Relaxed structures: Fe2CoNi

Films of Fe2CoNi with (110) faces were cut to different thicknesses. Each has the bulk's composition, and bare surfaces. Indices refer to the conventional cell of the ordered crystal (Pmmm). On the tetragonal axes of the simpler crystal in which Co and Ni aren't told apart, (110) is of the type {101}. The in-plane lattice was held at the bulk's, and all atoms relaxed.

Fe2CoNi (Pmmm), spin-polarized, relaxed in PBE (VASP):
{"group": "Pmmm", "cell": {"a": 2.527, "b": 3.508, "c": 5.108}, "sites": [["Co", "1h", 0.5, 0.5, 0.5], ["Fe", "2q", 0, 0, 0.2513], ["Ni", "1f", 0.5, 0.5, 0]]}
